Sr3Pd3Ga2Sn (Amm2)

Sr3Pd3Ga2Sn was derived from SrPdIn (P-62m) by replacing In by Ga, then replacing 33.3% of the Ga by Sn in an ordered pattern.

How was it computed?
The geometry is from r2SCAN (our DFT code, 500 eV cutoff) under symmetry constraints. Values from the hybrid HSE06 (our DFT code), PBEsol (our DFT code) and the machine-learned potential PET-OMAD-S follow a separate relaxation.

Computing times, on virtual CPUs of a shared AMD EPYC server
Method | k-points | One run
r2SCAN (our DFT code) | 5×5×7 | 90 s on 1 CPU
r2SCAN (VASP) | 5×5×7 | not given
PBEsol (our DFT code) | 5×5×7 | 59 s on 1 CPU
r2SCAN+SOC (our DFT code) | 5×5×7 | 1.7 min on 2 CPUs
mBEEF (VASP) | 5×5×7 | not given
HSE06 (our DFT code) | 5×5×7 | 70 s on 6 CPUs
PET-OMAD-S | n/a | under 1 s on 1 CPU
One run is the wall time to compute the 9-atom cell from scratch, at fixed geometry with those k-points, plus any analysis of its bands, orbitals and charges, which differs between methods.

HSE06 tends to make a metal's bands too wide and its moments too large, so a GGA is often nearer to measurement. The density of states is a broadened average over interpolated bands, and can be 20% or more from the value at the Fermi level itself.

Where are the atoms?
{"space_group": "Amm2 (No. 38)", "abc_angstrom": [4.344, 12.54, 7.752], "angles": [90, 90, 90], "sites": [["Sr", "2a", 0, 0, 0.407], ["Sr", "4d", 0, 0.2848, 0.2967], ["Pd", "2a", 0, 0, 0.9987], ["Pd", "4e", 0.5, 0.3205, 0.0318], ["Sn", "2b", 0.5, 0, 0.7524], ["Ga", "4e", 0.5, 0.111, 0.0925]]}

What does the calculation predict?
Formation energy (eV/atom): r2SCAN gives −0.672, HSE06 gives −0.726, PBEsol gives −0.647, PET-OMAD-S gives −0.644
Volume per atom (Å³): r2SCAN gives 23.46, HSE06 gives 23.86, PBEsol gives 22.20, PET-OMAD-S gives 22.17
Bulk modulus (GPa): PET-OMAD-S gives 62
Density of states within 0.4 eV of E_F (states/eV per atom): r2SCAN gives 0.43, HSE06 gives 0.35, PBEsol gives 0.48

It has no band gap in r2SCAN. It has none in HSE06 either.

What is known of its stability?
At 0 K, PET-OMAD-S finds no imaginary vibration in a supercell of 18 atoms.